Relaxed structures: FePt2Ni

Films of FePt2Ni with (110) faces were cut to different thicknesses. Each has the bulk's composition, and bare surfaces. The in-plane lattice was held at the bulk's, and all atoms relaxed.

FePt2Ni (P4/mmm), spin-polarized, relaxed in PBE (VASP):
{"group": "P4/mmm", "cell": {"a": 2.72, "c": 7.403}, "sites": [["Fe", "1a", 0, 0, 0], ["Ni", "1b", 0, 0, 0.5], ["Pt", "2h", 0.5, 0.5, 0.2504]]}

The (110) surface of FePt2Ni (P4/mmm), 3.8 Å film, spin-polarized, relaxed in PBE (VASP):
8
Lattice="7.4027 0 0 0 3.8468 0 0 0 14.9234" pbc="T T F"
Pt 1.783 0 6.523
Pt 5.619 0 6.523
Fe 0 1.923 6.503
Ni 3.701 1.923 6.69
Ni 3.701 0 8.234
Fe 0 0 8.42
Pt 1.783 1.923 8.4
Pt 5.619 1.923 8.4

The (110) surface of FePt2Ni (P4/mmm), 5.8 Å film, spin-polarized, relaxed in PBE (VASP):
12
Lattice="7.4027 0 0 0 3.8468 0 0 0 16.8468" pbc="T T F"
Pt 1.865 0 6.537
Pt 5.537 0 6.537
Fe 0 1.923 6.537
Ni 3.701 1.923 6.605
Fe 0 0 8.423
Ni 3.701 0 8.423
Pt 1.833 1.923 8.423
Pt 5.57 1.923 8.423
Ni 3.701 1.923 10.242
Pt 1.865 0 10.31
Pt 5.537 0 10.31
Fe 0 1.923 10.31

The (110) surface of FePt2Ni (P4/mmm), 7.7 Å film, spin-polarized, relaxed in PBE (VASP):
16
Lattice="7.4027 0 0 0 3.8468 0 0 0 18.7702" pbc="T T F"
Pt 1.877 0 6.539
Pt 5.526 0 6.539
Fe 0 1.923 6.543
Ni 3.701 1.923 6.611
Fe 0 0 8.392
Ni 3.701 0 8.418
Pt 1.839 1.923 8.428
Pt 5.564 1.923 8.428
Pt 1.839 0 10.342
Pt 5.564 0 10.342
Fe 0 1.923 10.378
Ni 3.701 1.923 10.352
Fe 0 0 12.227
Ni 3.701 0 12.159
Pt 1.877 1.923 12.231
Pt 5.526 1.923 12.231
